Relaxed structures: KZn4P3

In KZn4P3, one Zn atom in 16 (4-fold site) was replaced by Cu, Ga or Hg. All runs used one cell of 32 atoms, in which the atoms and the lattice relaxed.

KZn4P3 (R-3m), relaxed in r2SCAN:
{"group": "R-3m", "cell": {"a": 4.017, "c": 34.216}, "sites": [["K", "3a", 0, 0, 0], ["P", "3b", 0, 0, 0.5], ["P", "6c", 0, 0, 0.265], ["Zn", "6c", 0, 0, 0.1963], ["Zn", "6c", 0, 0, 0.4134]]}

KZn4P3 (R-3m), relaxed in PBE0:
{"group": "R-3m", "cell": {"a": 4.04, "c": 34.403}, "sites": [["K", "3a", 0, 0, 0], ["P", "3b", 0, 0, 0.5], ["P", "6c", 0, 0, 0.2651], ["Zn", "6c", 0, 0, 0.1964], ["Zn", "6c", 0, 0, 0.4135]]}

Cu substituting for Zn (4-fold site) in KZn4P3 (R-3m), 1 in 16, relaxed in r2SCAN:
{"group": "R3m", "cell": {"a": 8.008, "c": 33.994}, "sites": [["Cu", "3a", 0, 0, 0.1947], ["K", "3a", 0, 0, 0.9993], ["K", "9b", 0.0086, 0.5043, 0.9997], ["P", "3a", 0, 0, 0.2637], ["P", "3a", 0, 0, 0.4979], ["P", "3a", 0, 0, 0.7337], ["P", "9b", 0.0057, 0.5028, 0.5018], ["P", "9b", 0.1673, 0.3345, 0.0699], ["P", "9b", 0.1676, 0.3352, 0.5985], ["Zn", "3a", 0, 0, 0.4205], ["Zn", "3a", 0, 0, 0.5895], ["Zn", "3a", 0, 0, 0.8034], ["Zn", "9b", 0.0011, 0.5005, 0.4131], ["Zn", "9b", 0.0132, 0.5066, 0.1963], ["Zn", "9b", 0.0241, 0.5121, 0.8056], ["Zn", "9b", 0.1689, 0.3378, 0.9142]]}

Cu substituting for Zn (4-fold site) in KZn4P3 (R-3m), 1 in 16, relaxed in PBEsol:
{"group": "R3m", "cell": {"a": 7.955, "c": 33.589}, "sites": [["Cu", "3a", 0, 0, 0.1929], ["K", "3a", 0, 0, 0.0001], ["K", "9b", 0.0089, 0.5044, 0.9996], ["P", "3a", 0, 0, 0.2627], ["P", "3a", 0, 0, 0.4985], ["P", "3a", 0, 0, 0.7319], ["P", "9b", 0.0074, 0.5037, 0.5012], ["P", "9b", 0.1673, 0.3346, 0.0695], ["P", "9b", 0.1679, 0.3357, 0.5994], ["Zn", "3a", 0, 0, 0.4208], ["Zn", "3a", 0, 0, 0.5878], ["Zn", "3a", 0, 0, 0.8022], ["Zn", "9b", 0.0024, 0.5012, 0.4152], ["Zn", "9b", 0.0101, 0.505, 0.1966], ["Zn", "9b", 0.0199, 0.51, 0.8058], ["Zn", "9b", 0.1683, 0.3366, 0.9138]]}

Ga substituting for Zn (4-fold site) in KZn4P3 (R-3m), 1 in 16, relaxed in r2SCAN:
{"group": "R3m", "cell": {"a": 8.064, "c": 34.174}, "sites": [["Ga", "3a", 0, 0, 0.1942], ["K", "3a", 0, 0, 0.0009], ["K", "9b", 0.1689, 0.3377, 0.3333], ["P", "3a", 0, 0, 0.2638], ["P", "3a", 0, 0, 0.5025], ["P", "3a", 0, 0, 0.7353], ["P", "9b", 0.0003, 0.5002, 0.7349], ["P", "9b", 0.0014, 0.5007, 0.2652], ["P", "9b", 0.1683, 0.3366, 0.833], ["Zn", "3a", 0, 0, 0.4097], ["Zn", "3a", 0, 0, 0.5826], ["Zn", "3a", 0, 0, 0.8042], ["Zn", "9b", 0, 0.5, 0.4145], ["Zn", "9b", 0.0041, 0.502, 0.5882], ["Zn", "9b", 0.1735, 0.3471, 0.5295], ["Zn", "9b", 0.1745, 0.349, 0.137]]}

Ga substituting for Zn (4-fold site) in KZn4P3 (R-3m), 1 in 16, relaxed in PBEsol:
{"group": "R3m", "cell": {"a": 8.022, "c": 33.709}, "sites": [["Ga", "3a", 0, 0, 0.8058], ["K", "3a", 0, 0, 0.9992], ["K", "9b", 0.0043, 0.5022, 0.9999], ["P", "3a", 0, 0, 0.2649], ["P", "3a", 0, 0, 0.4973], ["P", "3a", 0, 0, 0.7356], ["P", "9b", 0.0032, 0.5016, 0.5006], ["P", "9b", 0.167, 0.334, 0.599], ["P", "9b", 0.1675, 0.3351, 0.0677], ["Zn", "3a", 0, 0, 0.1955], ["Zn", "3a", 0, 0, 0.4183], ["Zn", "3a", 0, 0, 0.5892], ["Zn", "9b", 0.0001, 0.5, 0.5841], ["Zn", "9b", 0.0126, 0.5063, 0.804], ["Zn", "9b", 0.0155, 0.5077, 0.1964], ["Zn", "9b", 0.1689, 0.3377, 0.7463]]}

Hg substituting for Zn (4-fold site) in KZn4P3 (R-3m), 1 in 16, relaxed in r2SCAN:
{"group": "R3m", "cell": {"a": 8.078, "c": 34.5}, "sites": [["Hg", "3a", 0, 0, 0.8055], ["K", "3a", 0, 0, 0.9969], ["K", "9b", 0.005, 0.5025, 0.9996], ["P", "3a", 0, 0, 0.2704], ["P", "3a", 0, 0, 0.4954], ["P", "3a", 0, 0, 0.7324], ["P", "9b", 0.1667, 0.3333, 0.5969], ["P", "9b", 0.1677, 0.3354, 0.0689], ["P", "9b", 0.1751, 0.3502, 0.838], ["Zn", "3a", 0, 0, 0.2031], ["Zn", "3a", 0, 0, 0.4197], ["Zn", "3a", 0, 0, 0.5912], ["Zn", "9b", 0.024, 0.512, 0.1953], ["Zn", "9b", 0.033, 0.5165, 0.8035], ["Zn", "9b", 0.1682, 0.3364, 0.7411], ["Zn", "9b", 0.1684, 0.3368, 0.9185]]}

Hg substituting for Zn (4-fold site) in KZn4P3 (R-3m), 1 in 16, relaxed in PBEsol:
{"group": "R3m", "cell": {"a": 8.029, "c": 34.075}, "sites": [["Hg", "3a", 0, 0, 0.1924], ["K", "3a", 0, 0, 0.0032], ["K", "9b", 0.1674, 0.3347, 0.3336], ["P", "3a", 0, 0, 0.2661], ["P", "3a", 0, 0, 0.5053], ["P", "3a", 0, 0, 0.7279], ["P", "9b", 0.0005, 0.5002, 0.7365], ["P", "9b", 0.0026, 0.5013, 0.2656], ["P", "9b", 0.0202, 0.5101, 0.4953], ["Zn", "3a", 0, 0, 0.4104], ["Zn", "3a", 0, 0, 0.5807], ["Zn", "3a", 0, 0, 0.7957], ["Zn", "9b", 0.0035, 0.5018, 0.5907], ["Zn", "9b", 0.0047, 0.5024, 0.4153], ["Zn", "9b", 0.1777, 0.3554, 0.1387], ["Zn", "9b", 0.1812, 0.3625, 0.5303]]}

Hg substituting for Zn (4-fold site) in KZn4P3 (R-3m), 1 in 16, relaxed in PBE0:
{"group": "R3m", "cell": {"a": 8.119, "c": 34.678}, "sites": [["Hg", "3a", 0, 0, 0.1948], ["K", "3a", 0, 0, 0.0029], ["K", "9b", 0.1696, 0.3392, 0.3338], ["P", "3a", 0, 0, 0.2675], ["P", "3a", 0, 0, 0.5041], ["P", "3a", 0, 0, 0.7303], ["P", "9b", 0.0002, 0.5001, 0.7361], ["P", "9b", 0.002, 0.501, 0.2646], ["P", "9b", 0.0148, 0.5074, 0.4958], ["Zn", "3a", 0, 0, 0.4091], ["Zn", "3a", 0, 0, 0.5809], ["Zn", "3a", 0, 0, 0.7978], ["Zn", "9b", 0.0027, 0.5014, 0.5915], ["Zn", "9b", 0.0028, 0.5014, 0.4149], ["Zn", "9b", 0.1774, 0.3547, 0.1377], ["Zn", "9b", 0.1808, 0.3616, 0.5298]]}
